Relaxed structures: Au2CdSnTe4

In Au2CdSnTe4 at 1 GPa, every Cd atom was replaced by Mg or Hg. Each began in the structure of Au2CdSnTe4, and the atoms and the lattice relaxed at 1 GPa within its symmetry.

Au2MgSnTe4 (I-42m), at 1 GPa, relaxed in PBEsol (GPAW):
{"group": "I-42m", "cell": {"a": 6.361, "c": 12.507}, "sites": [["Au", "4d", 0, 0.5, 0.25], ["Mg", "2a", 0, 0, 0], ["Sn", "2b", 0, 0, 0.5], ["Te", "8i", 0.2497, 0.2497, 0.3677]]}

Au2HgSnTe4 (I-42m), at 1 GPa, relaxed in PBEsol (GPAW):
{"group": "I-42m", "cell": {"a": 6.382, "c": 12.528}, "sites": [["Au", "4d", 0, 0.5, 0.25], ["Hg", "2a", 0, 0, 0], ["Sn", "2b", 0, 0, 0.5], ["Te", "8i", 0.2491, 0.2491, 0.3659]]}
